ScSbGe2Te2 (P4mm)

ScSbGe2Te2 was modelled from ScTaGe2Te2 (P4mm; itself made from ZrSiS by substitution) by replacing Ta by Sb.

How was it computed?
PBEsol: plane-wave DFT (VASP), gave the structure
PET-OMat-S: machine-learned potential, relaxed for itself

Computing times, on virtual CPUs of a shared server
Method | k-points | One run
PBEsol (VASP) | 10×10×4 | 2.7 min on 1 CPU
r2SCAN (VASP) | 10×10×4 | 7.7 min on 1 CPU
PET-OMat-S | n/a | under 1 s on 1 CPU
One run is the wall time to compute the 6-atom cell from scratch, at fixed geometry with those k-points, plus any analysis of its bands, orbitals and charges, which differs between methods.

The density of states is a broadened average over interpolated bands, and can be 20% or more from the value at the Fermi level itself.

Where are the atoms?
The crystal is tetragonal (P4mm). Its primitive cell in JSON:
{"lattice_angstrom": [[3.9116, 0.0, 0.0], [0.0, 3.9116, 0.0], [0.0, 0.0, 9.0676]], "species": ["Sc", "Ge", "Ge", "Te", "Te", "Sb"], "fractional": [[0.0, 0.0, 0.7459], [0.0, 0.5, 0.9872], [0.5, 0.0, 0.9872], [0.5, 0.5, 0.6491], [0.0, 0.0, 0.4019], [0.5, 0.5, 0.2287]]}

What does the calculation predict?
Property | Method and value
Formation energy (eV/atom) | PBEsol gives −0.356, PET-OMat-S gives −0.309
Volume per atom (Å³) | PBEsol gives 23.12, PET-OMat-S gives 24.36
Density of states at E_F (states/eV per atom) | PBEsol gives 0.48

It has no band gap in PBEsol.

What is known of its stability?
At 0 K, PET-OMat-S finds it unstable, with imaginary vibration at the zone centre (down to 35i cm⁻¹).